K3LuTa2O8 (P-3m1)

K3LuTa2O8 was built from K3LuV2O8 (P-3m1) by replacing V by Ta.

How was it computed?
r2SCAN: meta-GGA DFT (our DFT code), gave the structure
HSE06: hybrid DFT (our DFT code), at the r2SCAN geometry
PBEsol: plane-wave DFT (our DFT code), relaxed for itself

Computing times, on virtual CPUs of a shared AMD EPYC server
Method | k-points | One run
r2SCAN (our DFT code) | 5×5×4 | 36 s on 1 CPU
PBEsol (our DFT code) | 5×5×4 | 24 s on 1 CPU
r2SCAN+D3(BJ)-ATM (our DFT code) | 5×5×4 | 21 s on 1 CPU
HSE06 (our DFT code) | 3×3×2 | 52 s on 1 CPU
DD-r2SCANH (our DFT code) | 3×3×2 | 83 s on 1 CPU
HSE06+BSE (VASP) | 4×4×3 | not given
One run is the wall time to compute the 14-atom cell from scratch, at fixed geometry with those k-points, plus any analysis of its bands, orbitals and charges, which differs between methods. One run of DD-r2SCANH (our DFT code) leaves out the run for its permittivity. The time of a method with +BSE in its name includes its semilocal bands and screening, but not the run whose gap it borrows.

Where are the atoms?
The crystal is trigonal (P-3m1). Its primitive cell in extended XYZ format, in Å:
14
Lattice="6.0458 0 0 -3.0229 5.2358 0 0 0 7.5793" pbc="T T T"
O 0 3.491 0.054
O 3.023 1.745 7.525
O -1.497 4.355 5.124
O 4.52 0.881 2.456
O 0 1.762 5.124
O 3.023 3.474 2.456
O 1.497 4.355 5.124
O 1.526 0.881 2.456
K 0 0 0
K 0 3.491 2.528
K 3.023 1.745 5.051
Ta 0 3.491 5.831
Ta 3.023 1.745 1.748
Lu 0 0 3.79

What does the calculation predict?
Property | Method and value
Band gap (eV) | r2SCAN gives 4.99, HSE06 gives 5.89, PBEsol gives 4.27
Formation energy (eV/atom) | r2SCAN gives −2.899, PBEsol gives −2.693
Volume per atom (Å³) | r2SCAN gives 17.14, PBEsol gives 17.06
Bulk modulus (GPa) | PBEsol gives 44
Harmonic-mean electron mass (m_e) | r2SCAN gives 0.530, PBEsol gives 0.525

In r2SCAN the gap is nearly direct; the valence edge is mainly O p; the conduction edge is mainly K s and O s. The hybrid DD-r2SCANH in our DFT code disagrees on the band gap, giving 7.66 eV.

What is known of its stability?
At 0 K, r2SCAN finds it unstable, with imaginary vibration at the zone centre (down to 28i cm⁻¹).